Relaxed structures: Sr5As3

In Sr5As3, one Sr atom in 30 (14-fold site) was replaced by Zr or La. All runs used one cell of 48 atoms, in which the atoms and the lattice relaxed.

Sr5As3 (P63/mcm), relaxed in SOGGA (VASP):
{"group": "P6_3/mcm", "cell": {"a": 8.934, "c": 7.102}, "sites": [["As", "6g", 0, 0.3913, 0.75], ["Sr", "4d", "1/3", "2/3", 0], ["Sr", "6g", 0, 0.2572, 0.25]]}

Sr5As3 (P63/mcm), relaxed in r2SCAN+SOC (our DFT code):
{"group": "P6_3/mcm", "cell": {"a": 9.015, "c": 7.288}, "sites": [["As", "6g", 0, 0.3907, 0.75], ["Sr", "4d", "1/3", "2/3", 0], ["Sr", "6g", 0, 0.2576, 0.25]]}

Sr5As3 (started in P63/mcm), relaxed in optB88-vdW (CP2K):
{"group": "P-31m", "cell": {"a": 9.033, "c": 7.306}, "sites": [["As", "6k", 0, 0.3913, 0.75], ["Sr", "2c", "1/3", "2/3", 0], ["Sr", "2d", "1/3", "2/3", 0.5], ["Sr", "6k", 0, 0.2562, 0.2499]]}

Zr substituting for Sr (14-fold site) in Sr5As3 (P63/mcm), 1 in 30, relaxed in r2SCAN (our DFT code):
{"group": "R32", "cell": {"a": 15.501, "c": 21.884}, "sites": [["As", "18f", 0.0657, 0.2002, 0.2512], ["As", "18f", 0.0703, 0.19, 0.5724], ["As", "18f", 0.0735, 0.2041, 0.9187], ["Sr", "3a", 0, 0, 0], ["Sr", "6c", 0, 0, 0.1668], ["Sr", "6c", 0, 0, 0.3362], ["Sr", "9d", 0, 0.3376, 0], ["Sr", "9e", 0, 0.341, 0.5], ["Sr", "18f", 0.0784, 0.8311, 0.7517], ["Sr", "18f", 0.0821, 0.5793, 0.7461], ["Sr", "18f", 0.0838, 0.578, 0.0903], ["Zr", "3b", 0, 0, 0.5]]}

Zr substituting for Sr (14-fold site) in Sr5As3 (P63/mcm), 1 in 30, relaxed in PBEsol (our DFT code):
{"group": "R32", "cell": {"a": 15.373, "c": 21.368}, "sites": [["As", "18f", 0.0666, 0.2004, 0.2514], ["As", "18f", 0.0706, 0.1909, 0.5723], ["As", "18f", 0.0738, 0.204, 0.9184], ["Sr", "3a", 0, 0, 0], ["Sr", "6c", 0, 0, 0.1671], ["Sr", "6c", 0, 0, 0.3369], ["Sr", "9d", 0, 0.3369, 0], ["Sr", "9e", 0, 0.3404, 0.5], ["Sr", "18f", 0.0791, 0.832, 0.7511], ["Sr", "18f", 0.0823, 0.579, 0.747], ["Sr", "18f", 0.0843, 0.578, 0.0894], ["Zr", "3b", 0, 0, 0.5]]}

Zr substituting for Sr (14-fold site) in Sr5As3 (P63/mcm), 1 in 30, relaxed in SOGGA (VASP):
{"group": "R32", "cell": {"a": 15.379, "c": 21.231}, "sites": [["As", "18f", 0.0668, 0.2005, 0.2514], ["As", "18f", 0.0703, 0.1906, 0.5721], ["As", "18f", 0.0737, 0.2039, 0.9183], ["Sr", "3a", 0, 0, 0], ["Sr", "6c", 0, 0, 0.1671], ["Sr", "6c", 0, 0, 0.3367], ["Sr", "9d", 0, 0.3367, 0], ["Sr", "9e", 0, 0.34, 0.5], ["Sr", "18f", 0.0794, 0.8323, 0.7511], ["Sr", "18f", 0.0822, 0.5789, 0.7474], ["Sr", "18f", 0.0844, 0.5783, 0.0886], ["Zr", "3b", 0, 0, 0.5]]}

Zr substituting for Sr (14-fold site) in Sr5As3 (P63/mcm), 1 in 30, relaxed in r2SCAN+SOC (our DFT code):
{"group": "R32", "cell": {"a": 15.503, "c": 21.89}, "sites": [["As", "18f", 0.0656, 0.2003, 0.2512], ["As", "18f", 0.0703, 0.1898, 0.5723], ["As", "18f", 0.0736, 0.2041, 0.9187], ["Sr", "3a", 0, 0, 0], ["Sr", "6c", 0, 0, 0.1667], ["Sr", "6c", 0, 0, 0.3361], ["Sr", "9d", 0, 0.3375, 0], ["Sr", "9e", 0, 0.3411, 0.5], ["Sr", "18f", 0.0783, 0.831, 0.7517], ["Sr", "18f", 0.082, 0.5793, 0.7463], ["Sr", "18f", 0.0837, 0.5779, 0.0902], ["Zr", "3b", 0, 0, 0.5]]}

Zr substituting for Sr (14-fold site) in Sr5As3 (P63/mcm), 1 in 30, relaxed in HSE06 (our DFT code):
{"group": "R32", "cell": {"a": 15.493, "c": 21.961}, "sites": [["As", "18f", 0.0653, 0.2002, 0.2512], ["As", "18f", 0.0689, 0.1878, 0.5715], ["As", "18f", 0.0727, 0.2039, 0.9187], ["Sr", "3a", 0, 0, 0], ["Sr", "6c", 0, 0, 0.1666], ["Sr", "6c", 0, 0, 0.3359], ["Sr", "9d", 0, 0.3376, 0], ["Sr", "9e", 0, 0.3407, 0.5], ["Sr", "18f", 0.0784, 0.8309, 0.7521], ["Sr", "18f", 0.0816, 0.5796, 0.7464], ["Sr", "18f", 0.0834, 0.5784, 0.09], ["Zr", "3b", 0, 0, 0.5]]}

Zr substituting for Sr (14-fold site) in Sr5As3 (P63/mcm), 1 in 30, relaxed in HISS (our DFT code):
{"group": "R32", "cell": {"a": 15.454, "c": 22.012}, "sites": [["As", "18f", 0.0651, 0.2002, 0.2511], ["As", "18f", 0.0687, 0.1871, 0.5713], ["As", "18f", 0.0726, 0.204, 0.9187], ["Sr", "3a", 0, 0, 0], ["Sr", "6c", 0, 0, 0.1664], ["Sr", "6c", 0, 0, 0.3357], ["Sr", "9d", 0, 0.3377, 0], ["Sr", "9e", 0, 0.3404, 0.5], ["Sr", "18f", 0.0784, 0.8309, 0.7527], ["Sr", "18f", 0.0815, 0.5797, 0.7463], ["Sr", "18f", 0.0832, 0.5784, 0.0902], ["Zr", "3b", 0, 0, 0.5]]}

Zr substituting for Sr (14-fold site) in Sr5As3 (P63/mcm), 1 in 30, relaxed in optB88-vdW (CP2K):
{"group": "R32", "cell": {"a": 15.56, "c": 21.834}, "sites": [["As", "18f", 0.0663, 0.2004, 0.2519], ["As", "18f", 0.0708, 0.1915, 0.5728], ["As", "18f", 0.0734, 0.2038, 0.9182], ["Sr", "3a", 0, 0, 0], ["Sr", "6c", 0, 0, 0.1673], ["Sr", "6c", 0, 0, 0.3369], ["Sr", "9d", 0, 0.3367, 0], ["Sr", "9e", 0, 0.3411, 0.5], ["Sr", "18f", 0.0787, 0.8312, 0.7507], ["Sr", "18f", 0.0822, 0.5799, 0.747], ["Sr", "18f", 0.0838, 0.5782, 0.0894], ["Zr", "3b", 0, 0, 0.5]]}

La substituting for Sr (14-fold site) in Sr5As3 (P63/mcm), 1 in 30, relaxed in r2SCAN (our DFT code):
{"group": "R32", "cell": {"a": 15.573, "c": 21.971}, "sites": [["As", "18f", 0.07, 0.1977, 0.5805], ["As", "18f", 0.0706, 0.2023, 0.2507], ["As", "18f", 0.0716, 0.2027, 0.9167], ["La", "3b", 0, 0, 0.5], ["Sr", "3a", 0, 0, 0], ["Sr", "6c", 0, 0, 0.1661], ["Sr", "6c", 0, 0, 0.332], ["Sr", "9d", 0, 0.3335, 0], ["Sr", "9e", 0, 0.3327, 0.5], ["Sr", "18f", 0.0833, 0.5813, 0.0824], ["Sr", "18f", 0.0841, 0.5812, 0.7487], ["Sr", "18f", 0.0844, 0.8362, 0.7523]]}

La substituting for Sr (14-fold site) in Sr5As3 (P63/mcm), 1 in 30, relaxed in PBEsol (our DFT code):
{"group": "R32", "cell": {"a": 15.43, "c": 21.512}, "sites": [["As", "18f", 0.07, 0.1978, 0.5804], ["As", "18f", 0.0703, 0.2021, 0.2507], ["As", "18f", 0.0715, 0.2026, 0.9167], ["La", "3b", 0, 0, 0.5], ["Sr", "3a", 0, 0, 0], ["Sr", "6c", 0, 0, 0.1662], ["Sr", "6c", 0, 0, 0.3323], ["Sr", "9d", 0, 0.3334, 0], ["Sr", "9e", 0, 0.3332, 0.5], ["Sr", "18f", 0.0833, 0.5812, 0.0828], ["Sr", "18f", 0.0841, 0.5813, 0.7489], ["Sr", "18f", 0.0842, 0.8359, 0.7518]]}

La substituting for Sr (14-fold site) in Sr5As3 (P63/mcm), 1 in 30, relaxed in SOGGA (VASP):
{"group": "R32", "cell": {"a": 15.438, "c": 21.367}, "sites": [["As", "18f", 0.07, 0.1977, 0.5804], ["As", "18f", 0.0703, 0.2021, 0.2507], ["As", "18f", 0.0716, 0.2026, 0.9167], ["La", "3b", 0, 0, 0.5], ["Sr", "3a", 0, 0, 0], ["Sr", "6c", 0, 0, 0.1662], ["Sr", "6c", 0, 0, 0.3324], ["Sr", "9d", 0, 0.3335, 0], ["Sr", "9e", 0, 0.3334, 0.5], ["Sr", "18f", 0.0834, 0.5811, 0.083], ["Sr", "18f", 0.0841, 0.5811, 0.749], ["Sr", "18f", 0.0842, 0.8359, 0.7516]]}

La substituting for Sr (14-fold site) in Sr5As3 (P63/mcm), 1 in 30, relaxed in r2SCAN+SOC (our DFT code):
{"group": "R32", "cell": {"a": 15.573, "c": 21.973}, "sites": [["As", "18f", 0.07, 0.1977, 0.5805], ["As", "18f", 0.0705, 0.2023, 0.2507], ["As", "18f", 0.0716, 0.2027, 0.9167], ["La", "3b", 0, 0, 0.5], ["Sr", "3a", 0, 0, 0], ["Sr", "6c", 0, 0, 0.1661], ["Sr", "6c", 0, 0, 0.332], ["Sr", "9d", 0, 0.3335, 0], ["Sr", "9e", 0, 0.3328, 0.5], ["Sr", "18f", 0.0833, 0.5813, 0.0824], ["Sr", "18f", 0.0841, 0.5813, 0.7487], ["Sr", "18f", 0.0844, 0.8362, 0.7523]]}

La substituting for Sr (14-fold site) in Sr5As3 (P63/mcm), 1 in 30, relaxed in HSE06 (our DFT code):
{"group": "R32", "cell": {"a": 15.572, "c": 22.013}, "sites": [["As", "18f", 0.0698, 0.1972, 0.5802], ["As", "18f", 0.0702, 0.2021, 0.2507], ["As", "18f", 0.0713, 0.2026, 0.9168], ["La", "3b", 0, 0, 0.5], ["Sr", "3a", 0, 0, 0], ["Sr", "6c", 0, 0, 0.1661], ["Sr", "6c", 0, 0, 0.332], ["Sr", "9d", 0, 0.3336, 0], ["Sr", "9e", 0, 0.3328, 0.5], ["Sr", "18f", 0.0832, 0.5812, 0.0825], ["Sr", "18f", 0.084, 0.5813, 0.7487], ["Sr", "18f", 0.0843, 0.836, 0.7522]]}

La substituting for Sr (14-fold site) in Sr5As3 (P63/mcm), 1 in 30, relaxed in HISS (our DFT code):
{"group": "R32", "cell": {"a": 15.535, "c": 22.045}, "sites": [["As", "18f", 0.0698, 0.1973, 0.5803], ["As", "18f", 0.0704, 0.2022, 0.2507], ["As", "18f", 0.0713, 0.2027, 0.9167], ["La", "3b", 0, 0, 0.5], ["Sr", "3a", 0, 0, 0], ["Sr", "6c", 0, 0, 0.166], ["Sr", "6c", 0, 0, 0.3319], ["Sr", "9d", 0, 0.3335, 0], ["Sr", "9e", 0, 0.3325, 0.5], ["Sr", "18f", 0.0833, 0.5812, 0.0822], ["Sr", "18f", 0.0841, 0.5812, 0.7486], ["Sr", "18f", 0.0845, 0.8363, 0.7523]]}
